Crystal record: Cs2BrCl (P-3m1)

This crystal was derived from CsCl (Fm-3m) by making a 3 + 3 superlattice of Cl and Br (111) planes.

PBEsol: plane-wave DFT (VASP), gave the structure
PET-OMAD-S: machine-learned potential, relaxed for itself

Computing times, on virtual CPUs of a shared server
Method | k-points | One run
PBEsol (VASP) | 6×6×1 | 2.5 min on 1 CPU
PET-OMAD-S | n/a | under 1 s on 1 CPU
One run is the wall time to compute the 12-atom cell from scratch, at fixed geometry with those k-points, plus any analysis of its bands, orbitals and charges, which differs between methods.

The formation energy's elemental references include the Br2 molecule.

The crystal is trigonal (P-3m1). Its primitive cell in fractional coordinates:
a, b, c = 4.981, 4.981, 24.44 Å; α, β, γ = 90°, 90°, 60°
Br 0.6667 0.6667 0.9245
Br 0 0 0.75
Br 0.3333 0.3333 0.5755
Cl 0.6667 0.6667 0.4088
Cl 0 0 0.25
Cl 0.3333 0.3333 0.0912
Cs 0 0 0.0118
Cs 0 0 0.4882
Cs 0.3333 0.3333 0.3294
Cs 0.3333 0.3333 0.8373
Cs 0.6667 0.6667 0.1706
Cs 0.6667 0.6667 0.6627

Property | Method and value
Band gap (eV) | PBEsol gives 4.43
Formation energy (eV/atom) | PBEsol gives −1.954, PET-OMAD-S gives −1.948
Volume per atom (Å³) | PBEsol gives 43.76, PET-OMAD-S gives 43.56
Bulk modulus (GPa) | PBEsol gives 14, PET-OMAD-S gives 13
Harmonic-mean electron mass (m_e) | PBEsol gives 0.384
Long-wavelength refractive index | PBEsol gives 1.61
Shear modulus (GPa) | PBEsol gives 6, PET-OMAD-S gives 6

In PBEsol the gap is direct in this ordered cell; the valence edge is mainly Br p; the conduction edge is mainly Cs s, Br s and Cl s. Local-orbital PBE in the program CP2K disagrees on the volume per atom, giving 48.26 Å³.

At 0 K, PBEsol finds a vibration that is very soft or unstable, though local-orbital PBE in the program CP2K finds no imaginary vibration at the zone centre.